Computed properties of Ti8Mn2Co3Rh3 (I4/mmm)

Ti8Mn2Co3Rh3 was derived from Ti4MnRh3 (P4/mmm) by replacing 50% of the Rh by Co in an ordered pattern.

We optimised the atoms and lattice with plane-wave PBEsol in VASP, keeping the symmetry. For comparison we relaxed it with the machine-learned potential PET-OMat-S.

Computing times, on virtual CPUs of a shared Intel Xeon server
Method | k-points | One run
PBEsol (VASP) | 7×7×7 | 5.8 min on 16 CPUs
r2SCAN (VASP) | 7×7×7 | 16 min on 16 CPUs
MS0 (VASP) | 7×7×7 | 17 min on 16 CPUs
PET-OMat-S | n/a | under 1 s on 1 CPU
One run is the wall time to compute the 16-atom cell from scratch, at fixed geometry with those k-points, plus any analysis of its bands, orbitals and charges, which differs between methods.

The formation energy's elemental references include antiferromagnetic fcc Mn. The spins were started parallel, and another order may lie lower.

The crystal is tetragonal (I4/mmm). Its primitive cell in POSCAR format:
Ti8Mn2Co3Rh3
1.0
-2.9905 2.9905 0
-2.9905 -2.9905 0
2.9905 0 11.9377
Ti Mn Co Rh
8 2 3 3
Direct
0.0589 0.0589 0.1177
0.5589 0.5589 0.1177
0.4411 0.4411 0.8823
0.9411 0.9411 0.8823
0.1865 0.1865 0.3731
0.6865 0.6865 0.3731
0.3135 0.3135 0.6269
0.8135 0.8135 0.6269
0.9999 0.4999 0.9998
0.5001 0.0001 0.0002
0.25 0.75 0.5
0.6249 0.1249 0.2497
0.8751 0.3751 0.7503
0.75 0.25 0.5
0.1245 0.6245 0.249
0.3755 0.8755 0.751

At 0 K, PET-OMat-S finds no imaginary vibration in a supercell of 64 atoms. Its PBEsol energy of mixing from Ti4MnRh3 and Ti4MnCo3 in the P4/mmm structure is +13 meV/atom.

Formation energy (eV/atom): PBEsol gives −0.540, PET-OMat-S gives −0.530
Spin moment per atom (μB): PBEsol gives 0.12
Volume per atom (Å³): PBEsol gives 13.34, PET-OMat-S gives 13.92
Bulk modulus (GPa): PET-OMat-S gives 169

It has no band gap in PBEsol, and the states at the Fermi level are mainly Ti d and Co d. With 9×9×9 k-points in place of 7×7×7, PBEsol gives a spin moment per atom of 0.15 μB.